Crystal record: BaSr2Mn3O9 (P-3m1)

BaSr2Mn3O9 was derived from BaSr2Ti3O9 (P-3m1; itself made from SrTiO3 by substitution) by replacing Ti by Hf, then replacing Hf by Mn.

Method
Structure relaxed by PBEsol in the program VASP. Relaxed separately: the machine-learned potential PET-OMat-S.

Computing times, on virtual CPUs of a shared server
Method | k-points | One run
PBEsol (VASP) | 6×6×4 | 4.3 min on 4 CPUs
LAK (VASP) | 6×6×4 | 12 min on 6 CPUs
PET-OMat-S | n/a | under 1 s on 1 CPU
One run is the wall time to compute the 15-atom cell from scratch, at fixed geometry with those k-points, plus any analysis of its bands, orbitals and charges, which differs between methods.

PBEsol often misses the gap of magnetic compounds like this one. The formation energy's elemental references include antiferromagnetic fcc Mn. Bulk BaSr2Mn3O9 was computed with parallel spins. At its relaxed geometry under PBEsol, the lower of two antiparallel starts ends about 120 meV per magnetic atom lower, so the moment, gap and stability given are not the ground state's.

Structure
{"space_group": "P-3m1 (No. 164)", "abc_angstrom": [5.406, 5.406, 6.613], "angles": [90, 90, 120], "sites": [["O", "6i", 0.1689, 0.3377, 0.338], ["O", "3e", 0, 0.5, 0], ["Mn", "1b", 0, 0, 0.5], ["Mn", "2d", 0.3333, 0.6667, 0.1673], ["Sr", "2d", 0.6667, 0.3333, 0.3356], ["Ba", "1a", 0, 0, 0]]}

Properties
Property | PBEsol | PET-OMat-S
Formation energy (eV/atom) | −2.325 | n/a
Spin moment per atom (μB) | 0.60 | n/a
Volume per atom (Å³) | 11.16 | 12.10
Bulk modulus (GPa) | n/a | 114

It has no band gap in PBEsol, and the states at the Fermi level are mainly Mn d and O p.

Stability
At 0 K, PET-OMat-S finds no imaginary vibration at the zone centre.